Relaxed structures: CsC2N5

Films of CsC2N5 with (001) faces were cut to different thicknesses. Each has the bulk's composition, and bare surfaces. The in-plane lattice was held at the bulk's, and all atoms relaxed.

The (001) surface of CsC2N5 (C2/c), 6.0 Å film, relaxed in r2SCAN:
16
Lattice="6.9622 -0.0102 0 -1.8543 6.7107 0 0 0 16.5541" pbc="T T F"
N -1.464 5.369 6.597
N 4.785 6.478 6.566
Cs 0.686 2.894 6.823
N 4.708 4.328 6.844
C 3.529 6.067 6.812
C 4.289 0.245 6.909
N 3.416 0.999 6.99
N 3.45 4.739 6.984
N 0.983 1.076 9.57
N 1.017 4.817 9.564
C 0.144 5.57 9.645
N -0.275 1.487 9.71
Cs 3.747 2.921 9.731
C -0.951 6.459 9.742
N 5.897 0.446 9.957
N 4.756 6.037 9.988

The (001) surface of CsC2N5 (C2/c), 6.0 Å film, relaxed in PBEsol:
16
Lattice="6.9084 0 0 -1.8303 6.6615 0 0 0 16.5541" pbc="T T F"
N 4.768 6.433 6.544
N -1.435 5.309 6.583
N 4.674 4.282 6.827
C 3.504 6.032 6.782
C 4.246 0.267 6.878
Cs 0.683 2.86 6.855
N 3.375 1.034 6.968
N 3.417 4.7 6.956
N 0.99 1.081 9.598
N 1.032 4.748 9.586
N -0.267 1.499 9.727
Cs 3.724 2.921 9.699
C 0.161 5.514 9.676
C -0.927 6.411 9.772
N 5.842 0.472 9.971
N 4.717 6.009 10.01

The (001) surface of CsC2N5 (C2/c), 6.0 Å film, relaxed in HSE06:
16
Lattice="6.9732 0.0266 0 -1.8218 6.7311 0 0 0 16.5541" pbc="T T F"
N 4.801 6.477 6.438
N 5.499 5.36 6.483
C 3.551 6.084 6.698
C 4.284 0.253 6.794
Cs 0.69 2.856 6.782
N 4.711 4.349 6.753
N 3.42 1.008 6.884
N 3.465 4.767 6.895
N 1.005 1.098 9.66
N 1.051 4.856 9.67
N -0.24 1.516 9.801
Cs 3.781 3.009 9.772
C 0.187 5.612 9.76
C -0.902 6.512 9.856
N 5.945 0.532 10.071
N 4.821 6.146 10.116

The (001) surface of CsC2N5 (C2/c), 9.0 Å film, relaxed in r2SCAN:
24
Lattice="6.9622 -0.0102 0 -1.8543 6.7107 0 0 0 19.5593" pbc="T T F"
N -1.448 5.384 6.639
N 4.8 6.493 6.59
Cs 0.706 2.926 6.842
C 3.543 6.082 6.821
C 4.298 0.256 6.895
N 4.722 4.344 6.883
N 3.416 1.002 6.961
N 3.462 4.755 7.003
N 0.974 1.072 9.528
N -0.287 1.477 9.631
Cs 3.761 2.88 9.78
N 1.098 4.909 9.78
C 0.178 5.611 9.78
C -0.945 6.467 9.78
N 5.895 0.443 9.928
N 4.766 6.046 10.031
N 1.873 2.671 12.556
N 5.48 3.709 12.599
N 2.604 1.565 12.676
C 0.615 2.242 12.738
C -0.529 3.067 12.664
Cs 2.907 5.814 12.718
N 1.821 0.529 12.92
N 0.552 0.92 12.97

The (001) surface of CsC2N5 (C2/c), 9.0 Å film, relaxed in PBEsol:
24
Lattice="6.9084 0 0 -1.8303 6.6615 0 0 0 19.5593" pbc="T T F"
N -1.429 5.305 6.613
N 4.776 6.43 6.564
Cs 0.698 2.871 6.839
C 3.51 6.03 6.793
C 4.249 0.263 6.873
N 3.372 1.024 6.949
N 4.677 4.279 6.855
N 3.42 4.699 6.974
N 0.961 1.078 9.516
N -0.299 1.483 9.624
Cs 3.721 2.876 9.78
N 1.12 4.86 9.78
C 0.194 5.565 9.78
C -0.929 6.422 9.78
N 5.83 0.46 9.935
N 4.724 6.014 10.043
N 1.884 2.684 12.586
N 5.415 3.704 12.61
N 2.622 1.583 12.704
C -0.528 3.06 12.687
Cs 2.926 5.793 12.721
C 0.625 2.245 12.766
N 1.845 0.537 12.946
N 0.574 0.918 12.995

The (001) surface of CsC2N5 (C2/c), 9.0 Å film, relaxed in HSE06:
24
Lattice="6.9732 0.0266 0 -1.8218 6.7311 0 0 0 19.5593" pbc="T T F"
N 5.462 5.29 6.42
N 4.765 6.407 6.352
Cs 0.662 2.797 6.645
C 3.514 6.019 6.608
C 4.242 0.187 6.673
N 3.372 0.937 6.735
N 4.671 4.284 6.7
N 3.425 4.706 6.825
N 0.94 1.07 9.463
N -0.307 1.476 9.593
Cs 3.742 2.943 9.78
N 1.109 4.95 9.78
C 0.194 5.648 9.78
C -0.932 6.506 9.78
N 5.905 0.505 9.967
N 4.806 6.141 10.096
N 1.958 2.782 12.734
N 5.578 3.831 12.824
N 2.695 1.692 12.86
C -0.441 3.164 12.886
Cs 3.067 5.952 12.914
C 0.715 2.348 12.951
N 1.934 0.663 13.139
N 0.673 1.039 13.208

The (001) surface of CsC2N5 (C2/c), 12.0 Å film, relaxed in r2SCAN:
32
Lattice="6.9622 -0.0102 0 -1.8543 6.7107 0 0 0 22.5644" pbc="T T F"
N -1.439 5.398 6.643
N 4.809 6.507 6.601
C 3.553 6.094 6.84
C 4.308 0.268 6.924
Cs 0.718 2.936 6.859
N 4.734 4.357 6.89
N 3.428 1.015 6.996
N 3.474 4.767 7.02
N 0.982 1.084 9.546
N -0.278 1.49 9.663
Cs 3.782 2.904 9.797
N 1.096 4.906 9.757
C 0.183 5.616 9.771
C -0.937 6.478 9.79
N 5.906 0.455 9.963
N 4.776 6.057 10.053
N 1.874 2.666 12.512
N 2.598 1.557 12.601
C 0.624 2.256 12.775
C -0.495 3.117 12.793
N 5.554 3.817 12.807
Cs 2.867 5.819 12.767
N 1.819 0.533 12.901
N 0.56 0.939 13.019
N 3.175 3.956 15.545
N 5.076 0.998 15.568
C 4.195 1.744 15.64
C 3.096 2.629 15.724
N 1.916 4.366 15.674
Cs -1.031 5.797 15.705
N 1.126 3.335 15.921
N 1.841 2.216 15.963

The (001) surface of CsC2N5 (C2/c), 12.0 Å film, relaxed in PBEsol:
32
Lattice="6.9084 0 0 -1.8303 6.6615 0 0 0 22.5644" pbc="T T F"
N -1.42 5.316 6.611
N 4.783 6.44 6.566
C 3.518 6.038 6.797
C 4.258 0.272 6.882
Cs 0.704 2.877 6.856
N 4.687 4.289 6.852
N 3.382 1.033 6.964
N 3.43 4.707 6.974
N 0.95 1.072 9.525
N -0.308 1.478 9.656
N 1.094 4.832 9.721
C 0.179 5.551 9.749
Cs 3.724 2.883 9.764
C -0.939 6.414 9.781
N 5.824 0.454 9.975
N 4.719 6.007 10.064
N 1.892 2.665 12.5
N 2.617 1.556 12.59
C 0.641 2.258 12.783
C -0.477 3.121 12.815
N 5.517 3.84 12.844
Cs 2.887 5.789 12.8
N 1.841 0.533 12.908
N 0.583 0.939 13.039
N 5.059 0.977 15.601
N 3.181 3.965 15.59
C 4.183 1.739 15.682
N 1.924 4.383 15.713
Cs -1.001 5.795 15.709
C 3.093 2.634 15.767
N 1.827 2.232 15.998
N 1.123 3.357 15.954

The (001) surface of CsC2N5 (C2/c), 12.0 Å film, relaxed in HSE06:
32
Lattice="6.9732 0.0266 0 -1.8218 6.7311 0 0 0 22.5644" pbc="T T F"
N 4.703 6.359 6.246
N 5.401 5.242 6.299
C 3.452 5.966 6.497
C 4.182 0.134 6.577
Cs 0.599 2.744 6.555
N 4.61 4.231 6.565
N 3.314 0.886 6.653
N 3.364 4.65 6.696
N 0.862 0.986 9.358
N -0.379 1.397 9.537
N 1.007 4.831 9.544
Cs 3.671 2.871 9.627
C 0.109 5.548 9.6
C -1.006 6.419 9.662
N 5.842 0.425 9.928
N 4.743 6.056 10.02
N 1.964 2.741 12.544
N 2.686 1.641 12.636
C 0.739 2.351 12.902
Cs 3.035 5.927 12.937
N 1.933 0.643 13.027
C -0.376 3.223 12.965
N 5.7 3.967 13.02
N 0.693 1.054 13.206
N 5.214 1.18 15.911
N 3.342 4.148 15.868
C 4.346 1.932 15.987
N 2.096 4.567 16
Cs -0.865 6.027 16.009
C 3.254 2.831 16.067
N 2.003 2.439 16.318
N 1.305 3.556 16.265

The (001) surface of CsC2N5 (C2/c), 15.0 Å film, relaxed in r2SCAN:
40
Lattice="6.9622 -0.0102 0 -1.8543 6.7107 0 0 0 25.5695" pbc="T T F"
N 4.837 6.536 6.634
N -1.412 5.427 6.679
C 4.335 0.299 6.945
Cs 0.742 2.967 6.887
N 4.759 4.386 6.923
C 3.58 6.124 6.867
N 3.455 1.045 7.013
N 3.499 4.797 7.047
N 1 1.111 9.569
N -0.26 1.518 9.683
Cs 3.798 2.93 9.821
N 1.114 4.936 9.789
C 0.2 5.645 9.8
C -0.92 6.505 9.815
N 5.923 0.484 9.982
N 4.792 6.085 10.075
N 1.883 2.677 12.529
N 2.607 1.569 12.634
C 0.632 2.267 12.785
C -0.492 3.123 12.785
N 5.551 3.814 12.785
Cs 2.882 5.848 12.785
N 1.827 0.546 12.935
N 0.567 0.952 13.04
N 3.16 3.944 15.494
N 1.898 4.348 15.587
Cs -1.023 5.748 15.749
N 5.148 1.084 15.781
C 4.222 1.778 15.77
C 3.095 2.629 15.755
N 1.118 3.324 15.886
N 1.843 2.218 16.001
N 4.059 5.532 18.522
N 4.789 4.426 18.646
C 1.656 5.927 18.624
N 0.703 6.579 18.556
Cs -0.014 1.975 18.683
C 2.801 5.102 18.702
N 4.005 3.39 18.891
N 2.737 3.781 18.936

The (001) surface of CsC2N5 (C2/c), 15.0 Å film, relaxed in PBEsol:
40
Lattice="6.9084 0 0 -1.8303 6.6615 0 0 0 25.5695" pbc="T T F"
N -1.412 5.327 6.613
N 4.792 6.452 6.568
C 3.527 6.051 6.801
C 4.267 0.285 6.886
Cs 0.713 2.89 6.853
N 4.696 4.301 6.857
N 3.391 1.047 6.967
N 3.439 4.72 6.98
N 0.96 1.087 9.524
N -0.298 1.494 9.648
N 1.106 4.852 9.74
Cs 3.731 2.896 9.774
C 0.189 5.568 9.76
C -0.929 6.43 9.783
N 5.833 0.471 9.967
N 4.727 6.024 10.063
N 1.892 2.65 12.507
N 2.618 1.543 12.621
C 0.64 2.245 12.785
C -0.484 3.101 12.785
N 5.499 3.807 12.785
Cs 2.894 5.793 12.785
N 1.84 0.523 12.949
N 0.581 0.929 13.063
N 3.156 3.963 15.507
N 1.895 4.368 15.603
N 5.157 1.104 15.829
C 4.224 1.798 15.809
C 3.096 2.649 15.786
Cs -0.999 5.752 15.795
N 1.115 3.348 15.921
N 1.84 2.242 16.046
N 4.072 5.551 18.59
N 0.693 6.571 18.602
Cs 0.036 2.003 18.717
N 4.809 4.45 18.713
C 1.66 5.927 18.683
C 2.812 5.113 18.769
N 4.032 3.406 18.956
N 2.761 3.787 19.001
